Monoclinic V2W from first principles

This crystal was built from Ti2W (C2/m) by replacing Ti by V.

The geometry is from PBEsol (our DFT code, 420 eV cutoff) under symmetry constraints. Values from the hybrid HSE06 (our DFT code), the machine-learned potential SevenNet-l3i5 and r2SCAN (our DFT code) follow a separate relaxation.

Computing times, on virtual CPUs of a shared AMD EPYC server
Method | k-points | One run
PBEsol (our DFT code) | 12×12×6 | 65 s on 1 CPU
r2SCAN (our DFT code) | 12×12×6 | 64 s on 1 CPU
HSE06 (our DFT code) | 10×10×5 | 74 s on 6 CPUs
RPA@r2SCAN (VASP) | n/a | not given
SevenNet-l3i5 | n/a | under 1 s on 1 CPU
One run is the wall time to compute the 6-atom cell from scratch, at fixed geometry with those k-points, plus any analysis of its bands, orbitals and charges, which differs between methods. The RPA's time for a cell covers about twenty starts of its program, on the primitive cell and several k-meshes, which count as one run.

HSE06 tends to make a metal's bands too wide and its moments too large, so a GGA is often nearer to measurement. The density of states is a broadened average over interpolated bands, and can be 20% or more from the value at the Fermi level itself.

The crystal is monoclinic (C2/m). Its primitive cell in JSON:
{"lattice_angstrom": [[4.8002, -1.5158, 0.0633], [4.8002, 1.5158, 0.0633], [-2.0566, 0.0, 5.6788]], "species": ["V", "V", "V", "V", "W", "W"], "fractional": [[0.002, 0.002, 0.2563], [0.998, 0.998, 0.7437], [0.3358, 0.3358, 0.4207], [0.6642, 0.6642, 0.5793], [0.3336, 0.3336, 0.9126], [0.6664, 0.6664, 0.0874]]}

At 0 K, PBEsol finds no imaginary vibration at the zone centre. The RPA's numerical error is about 5 meV per atom in a crystal with a clear gap and 15 in one without, or at times three times that, so it doesn't resolve smaller differences. In RPA@r2SCAN (VASP), at the PBEsol geometry and so with some strain energy, this crystal's formation energy from the elements is −0.011 eV/atom.

Property | PBEsol | HSE06 | SevenNet-l3i5 | r2SCAN
Formation energy (eV/atom) | −0.051 | −0.055 | −0.101 | −0.048
Volume per atom (Å³) | 13.84 | 13.96 | 14.30 | 14.11
Bulk modulus (GPa) | 235 | n/a | 228 | 232
Density of states at E_F (states/eV per atom) | 1.14 | 0.83 | n/a | 1.13
Shear modulus (GPa) | 59 | n/a | 41 | 53
Debye temperature from elasticity (K) | 320 | n/a | 268 | 304
Highest phonon at Γ (cm⁻¹) | 288 | n/a | 258 | 287

It has no band gap in PBEsol, and the states at the Fermi level are mainly V d. It has none in HSE06 either.